Relaxed structures: AuGa

Films of AuGa with (11-20) faces were cut to different thicknesses. Each has the bulk's composition, and bare surfaces. The in-plane lattice was held at the bulk's, and all atoms relaxed.

AuGa (P63/mmc), relaxed in r2SCAN:
{"group": "P6_3/mmc", "cell": {"a": 3.871, "c": 5.763}, "sites": [["Au", "2a", 0, 0, 0], ["Ga", "2c", "1/3", "2/3", 0.25]]}

AuGa (P63/mmc), relaxed in PBEsol:
{"group": "P6_3/mmc", "cell": {"a": 3.852, "c": 5.722}, "sites": [["Au", "2a", 0, 0, 0], ["Ga", "2c", "1/3", "2/3", 0.25]]}

The (11-20) surface of AuGa (P63/mmc), 3.8 Å film, relaxed in r2SCAN:
8
Lattice="5.7625 0 0 0 6.7042 0 0 0 14.9247" pbc="T T F"
Ga 4.322 1.669 5.899
Ga 1.441 5.036 5.899
Au 0 0 7.47
Au 2.881 0 7.47
Au 0 3.352 7.455
Au 2.881 3.352 7.455
Ga 1.441 1.684 9.025
Ga 4.322 5.021 9.025

The (11-20) surface of AuGa (P63/mmc), 3.8 Å film, relaxed in PBEsol:
8
Lattice="5.7224 0 0 0 6.6715 0 0 0 14.9247" pbc="T T F"
Ga 4.292 1.658 5.911
Ga 1.431 5.013 5.911
Au 0 0 7.472
Au 2.861 0 7.472
Au 0 3.336 7.453
Au 2.861 3.336 7.453
Ga 1.431 1.678 9.014
Ga 4.292 4.994 9.014

The (11-20) surface of AuGa (P63/mmc), 5.8 Å film, relaxed in r2SCAN:
12
Lattice="5.7625 0 0 0 6.7042 0 0 0 16.8493" pbc="T T F"
Ga 4.322 1.219 6.574
Au 0 3.352 6.637
Au 2.881 3.352 6.637
Ga 1.441 5.486 6.574
Au 0 0 8.425
Au 2.881 0 8.425
Ga 1.441 2.144 8.425
Ga 4.322 4.56 8.425
Au 0 3.352 10.212
Au 2.881 3.352 10.212
Ga 4.322 1.219 10.275
Ga 1.441 5.486 10.275

The (11-20) surface of AuGa (P63/mmc), 5.8 Å film, relaxed in PBEsol:
12
Lattice="5.7224 0 0 0 6.6715 0 0 0 16.8493" pbc="T T F"
Ga 4.292 1.209 6.582
Au 0 3.336 6.638
Au 2.861 3.336 6.638
Ga 1.431 5.463 6.582
Au 0 0 8.425
Au 2.861 0 8.425
Ga 1.431 2.141 8.425
Ga 4.292 4.53 8.425
Au 0 3.336 10.211
Au 2.861 3.336 10.211
Ga 4.292 1.209 10.268
Ga 1.431 5.463 10.268

The (11-20) surface of AuGa (P63/mmc), 7.7 Å film, relaxed in r2SCAN:
16
Lattice="5.7625 0 0 0 6.7042 0 0 0 18.774" pbc="T T F"
Ga 4.322 1.196 6.56
Au 0 3.352 6.602
Au 2.881 3.352 6.602
Ga 1.441 5.508 6.56
Au 0 0 8.421
Au 2.881 0 8.421
Ga 1.441 2.178 8.43
Ga 4.322 4.527 8.43
Ga 4.322 1.174 10.344
Ga 1.441 5.53 10.344
Au 0 3.352 10.353
Au 2.881 3.352 10.353
Au 0 0 12.172
Au 2.881 0 12.172
Ga 1.441 2.156 12.214
Ga 4.322 4.548 12.214

The (11-20) surface of AuGa (P63/mmc), 7.7 Å film, relaxed in PBEsol:
16
Lattice="5.7224 0 0 0 6.6715 0 0 0 18.774" pbc="T T F"
Ga 4.292 1.184 6.584
Au 0 3.336 6.59
Au 2.861 3.336 6.59
Ga 1.431 5.488 6.584
Ga 1.431 2.173 8.415
Ga 4.292 4.499 8.415
Au 0 0 8.45
Au 2.861 0 8.45
Au 0 3.336 10.324
Au 2.861 3.336 10.324
Ga 4.292 1.163 10.359
Ga 1.431 5.509 10.359
Au 0 0 12.184
Au 2.861 0 12.184
Ga 1.431 2.152 12.19
Ga 4.292 4.519 12.19

The (11-20) surface of AuGa (P63/mmc), 9.6 Å film, relaxed in r2SCAN:
20
Lattice="5.7625 0 0 0 6.7042 0 0 0 20.6987" pbc="T T F"
Ga 4.322 1.209 6.558
Au 0 3.352 6.554
Au 2.881 3.352 6.554
Ga 1.441 5.496 6.558
Au 0 0 8.398
Au 2.881 0 8.398
Ga 1.441 2.211 8.41
Ga 4.322 4.494 8.41
Ga 4.322 1.106 10.349
Au 0 3.352 10.349
Au 2.881 3.352 10.349
Ga 1.441 5.599 10.349
Au 0 0 12.3
Au 2.881 0 12.3
Ga 1.441 2.211 12.288
Ga 4.322 4.494 12.288
Ga 4.322 1.209 14.141
Au 0 3.352 14.145
Au 2.881 3.352 14.145
Ga 1.441 5.496 14.141

The (11-20) surface of AuGa (P63/mmc), 9.6 Å film, relaxed in PBEsol:
20
Lattice="5.7224 0 0 0 6.6715 0 0 0 20.6987" pbc="T T F"
Ga 4.292 1.199 6.57
Au 0 3.336 6.56
Au 2.861 3.336 6.56
Ga 1.431 5.472 6.57
Au 0 0 8.409
Au 2.861 0 8.409
Ga 1.431 2.207 8.419
Ga 4.292 4.464 8.419
Ga 4.292 1.1 10.349
Au 0 3.336 10.349
Au 2.861 3.336 10.349
Ga 1.431 5.571 10.349
Au 0 0 12.29
Au 2.861 0 12.29
Ga 1.431 2.207 12.28
Ga 4.292 4.464 12.28
Ga 4.292 1.199 14.128
Au 0 3.336 14.139
Au 2.861 3.336 14.139
Ga 1.431 5.472 14.128
